Relaxed structures: NiSi

Films of NiSi with (001) faces were cut to different thicknesses. Each has the bulk's composition, and bare surfaces. The in-plane lattice was held at the bulk's, and all atoms relaxed.

The (001) surface of NiSi (Pnma), 13.8 Å film, relaxed in r2SCAN (VASP):
20
Lattice="5.0886 0 0 0 3.3614 0 0 0 25.7955" pbc="T T F"
Si 4.129 2.521 6.639
Ni 2.654 0.84 7.077
Ni 0.058 0.84 7.698
Si 1.618 2.521 8.189
Si 3.473 0.84 9.215
Ni 5.052 2.521 9.774
Ni 2.495 2.521 10.448
Si 0.903 0.84 11.033
Si 4.17 2.521 11.971
Ni 2.574 0.84 12.567
Ni 0.03 0.84 13.228
Si 1.626 2.521 13.824
Si 3.447 0.84 14.763
Ni 5.039 2.521 15.348
Ni 2.508 2.521 16.021
Si 0.929 0.84 16.58
Si 4.162 2.521 17.607
Ni 2.602 0.84 18.097
Ni 0.11 0.84 18.718
Si 1.585 2.521 19.157
